Relaxed structures: Ag3VTe4

In Ag3VTe4, one V atom in 4 was replaced by Mo or Ta. All runs used one cell of 32 atoms, in which the atoms and the lattice relaxed.

Ag3VTe4 (Pmn21), relaxed in r2SCAN+D3(BJ)-ATM:
{"group": "Pmn2_1", "cell": {"a": 8.664, "b": 7.569, "c": 7.377}, "sites": [["Ag", "2a", 0, 0.8484, 0.0001], ["Ag", "4b", 0.249, 0.6743, 0.5064], ["Te", "2a", 0, 0.1759, 0.8268], ["Te", "2a", 0, 0.8646, 0.3738], ["Te", "4b", 0.2392, 0.3296, 0.3785], ["V", "2a", 0, 0.1749, 0.4892]]}

Mo substituting for V in Ag3VTe4 (Pmn21), 1 in 4, spin-polarized, relaxed in r2SCAN:
32
Lattice="0 -7.632 -7.4229 0 7.6303 -7.4211 8.7539 -0.0009 -7.422" pbc="T T T"
Te 4.387 1.049 -15.777
Te 6.475 -2.487 -15.748
V 4.371 -1.33 -14.916
Ag 6.542 -5.121 -14.843
Ag 6.535 2.51 -14.805
Te 4.355 -1.345 -12.393
Te 4.399 6.286 -12.392
Te 6.635 -5.118 -12.052
Te 0 -1.071 -12.076
Te 2.119 2.513 -12.051
Te 6.658 2.499 -12.054
Mo 0 1.332 -11.221
Ag 4.341 -6.489 -11.116
Ag 2.191 -2.531 -11.081
Ag 6.554 -2.466 -11.088
Ag 4.413 1.143 -11.115
Ag 6.563 5.1 -11.08
Ag 2.2 5.166 -11.087
Te 0 -6.272 -8.671
Te 0 1.32 -8.68
Te 4.367 1.05 -8.355
Te 2.279 -2.486 -8.326
Te 6.476 -2.509 -8.332
Te 2.278 5.122 -8.331
V 4.383 -1.33 -7.494
Ag 0 6.475 -7.458
Ag 2.212 -5.121 -7.421
Ag 0 -1.197 -7.377
Ag 2.219 2.511 -7.383
Te 0 -1.066 -4.627
Te 2.096 2.5 -4.632
V 0 1.327 -3.782

Mo substituting for V in Ag3VTe4 (Pmn21), 1 in 4, spin-polarized, relaxed in PBEsol:
32
Lattice="0 -7.5175 -7.3215 0 7.5075 -7.3112 8.6178 -0.005 -7.3163" pbc="T T T"
Te 4.312 1.035 -15.559
Te 6.373 -2.472 -15.526
V 4.295 -1.315 -14.71
Ag 6.45 -5.058 -14.613
Ag 6.44 2.456 -14.6
Te 4.299 -1.32 -12.216
Te 4.319 6.192 -12.211
Te 6.499 -5.03 -11.879
Te 0 -1.1 -11.905
Te 2.119 2.483 -11.874
Te 6.558 2.465 -11.884
Mo 0 1.299 -11.062
Ag 4.271 -6.383 -10.969
Ag 4.346 1.129 -10.963
Ag 2.171 -2.487 -10.924
Ag 6.459 -2.439 -10.935
Ag 6.447 5.025 -10.919
Ag 2.159 5.074 -10.93
Te 0 -6.19 -8.552
Te 0 1.288 -8.524
Te 2.245 -2.467 -8.209
Te 6.391 -2.479 -8.217
Te 4.306 1.04 -8.243
Te 2.227 5.034 -8.212
V 4.323 -1.31 -7.393
Ag 2.168 -5.053 -7.297
Ag 0 -1.194 -7.294
Ag 2.178 2.461 -7.283
Ag 0 6.37 -7.322
Te 0 -1.047 -4.577
Te 2.06 2.47 -4.568
V 0 1.302 -3.726

Mo substituting for V in Ag3VTe4 (Pmn21), 1 in 4, spin-polarized, relaxed in r2SCAN+D3(BJ)-ATM:
32
Lattice="0 -7.5748 -7.4092 0 7.5711 -7.4054 8.6834 -0.0018 -7.4073" pbc="T T T"
Te 4.352 1.049 -15.752
Te 6.432 -2.473 -15.721
V 4.334 -1.322 -14.893
Ag 6.494 -5.086 -14.8
Ag 6.492 2.486 -14.768
Te 4.315 -1.34 -12.379
Te 4.369 6.233 -12.377
Te 0 -1.077 -12.058
Te 6.567 -5.074 -12.032
Te 2.116 2.499 -12.03
Te 6.593 2.481 -12.036
Mo 0 1.32 -11.206
Ag 4.307 -6.452 -11.09
Ag 6.489 -2.446 -11.058
Ag 4.376 1.121 -11.088
Ag 2.194 5.127 -11.056
Ag 2.175 -2.515 -11.049
Ag 6.508 5.058 -11.047
Te 0 -6.217 -8.661
Te 0 1.309 -8.671
Te 2.251 -2.471 -8.314
Te 6.435 -2.494 -8.32
Te 4.332 1.051 -8.344
Te 2.248 5.079 -8.318
V 4.349 -1.32 -7.485
Ag 2.189 -5.084 -7.393
Ag 0 -1.177 -7.353
Ag 2.192 2.488 -7.361
Ag 0 6.441 -7.43
Te 0 -1.073 -4.621
Te 2.091 2.483 -4.629
V 0 1.315 -3.78

Ta substituting for V in Ag3VTe4 (Pmn21), 1 in 4, relaxed in r2SCAN:
32
Lattice="0 -7.6405 -7.416 0 7.6552 -7.4311 8.7659 0.0074 -7.4236" pbc="T T T"
Te 4.381 1.036 -15.771
Te 6.459 -2.506 -15.746
V 4.387 -1.321 -14.92
Ag 6.568 -5.143 -14.831
Ag 6.516 2.545 -14.796
Te 4.389 -1.33 -12.423
Te 4.376 6.318 -12.431
Te 6.597 -5.077 -12.055
Te 0 -1.122 -12.093
Te 2.169 2.571 -12.062
Te 6.685 2.515 -12.031
Ta 0 1.345 -11.216
Ag 4.351 -6.494 -11.112
Ag 2.224 -2.501 -11.084
Ag 6.597 -2.438 -11.086
Ag 4.415 1.154 -11.119
Ag 6.542 5.146 -11.092
Ag 2.169 5.21 -11.094
Te 0 -6.301 -8.705
Te 0 1.363 -8.605
Te 2.307 -2.514 -8.323
Te 6.461 -2.493 -8.324
Te 4.385 1.028 -8.347
Te 2.305 5.155 -8.332
V 4.379 -1.328 -7.496
Ag 0 6.489 -7.466
Ag 2.198 -5.15 -7.408
Ag 0 -1.205 -7.438
Ag 2.25 2.537 -7.373
Te 0 -1.012 -4.658
Te 2.081 2.507 -4.607
V 0 1.339 -3.79

Ta substituting for V in Ag3VTe4 (Pmn21), 1 in 4, relaxed in PBEsol:
32
Lattice="0 -7.5198 -7.3186 0 7.5344 -7.3336 8.6389 0.0073 -7.3261" pbc="T T T"
Te 4.314 1.056 -15.565
Te 6.386 -2.474 -15.548
V 4.325 -1.292 -14.729
Ag 6.489 -5.058 -14.63
Ag 6.428 2.514 -14.603
Te 4.334 -1.309 -12.242
Te 4.305 6.218 -12.25
Te 6.472 -4.993 -11.903
Te 0 -1.152 -11.937
Te 2.167 2.535 -11.911
Te 6.564 2.478 -11.881
Ta 0 1.315 -11.078
Ag 4.29 -6.396 -10.956
Ag 4.349 1.131 -10.963
Ag 2.204 -2.466 -10.939
Ag 6.504 -2.41 -10.939
Ag 2.135 5.117 -10.946
Ag 6.435 5.061 -10.947
Te 0 -6.206 -8.579
Te 0 1.345 -8.473
Te 2.253 -2.481 -8.222
Te 6.391 -2.45 -8.221
Te 4.325 1.049 -8.239
Te 2.248 5.077 -8.229
V 4.314 -1.3 -7.403
Ag 0 6.395 -7.351
Ag 2.15 -5.065 -7.303
Ag 0 -1.181 -7.346
Ag 2.211 2.507 -7.277
Te 0 -1.027 -4.614
Te 2.075 2.471 -4.555
V 0 1.311 -3.75

Ta substituting for V in Ag3VTe4 (Pmn21), 1 in 4, relaxed in r2SCAN+D3(BJ)-ATM:
32
Lattice="0 -7.5894 -7.3941 0 7.6065 -7.4116 8.6999 0.0085 -7.4028" pbc="T T T"
Te 6.417 -2.498 -15.705
Te 4.347 1.04 -15.731
V 4.354 -1.31 -14.883
Ag 6.527 -5.114 -14.778
Ag 6.469 2.529 -14.748
Te 4.359 -1.319 -12.394
Te 0 -1.126 -12.062
Te 6.535 -5.034 -12.021
Te 6.626 2.507 -12.001
Te 2.165 2.564 -12.03
Ta 0 1.338 -11.19
Ag 4.318 -6.456 -11.074
Ag 4.382 1.142 -11.082
Ag 6.484 5.119 -11.054
Ag 2.153 5.183 -11.056
Ag 2.216 -2.479 -11.045
Ag 6.547 -2.415 -11.047
Te 0 -6.26 -8.687
Te 0 1.357 -8.585
Te 2.283 -2.506 -8.302
Te 6.423 -2.48 -8.303
Te 4.353 1.031 -8.329
Te 2.277 5.118 -8.312
V 4.346 -1.319 -7.48
Ag 2.173 -5.123 -7.375
Ag 0 -1.193 -7.42
Ag 0 6.458 -7.436
Ag 2.231 2.521 -7.345
Te 4.341 -1.327 -4.991
Te 0 -1.011 -4.657
Te 2.074 2.499 -4.598
V 0 1.332 -3.786
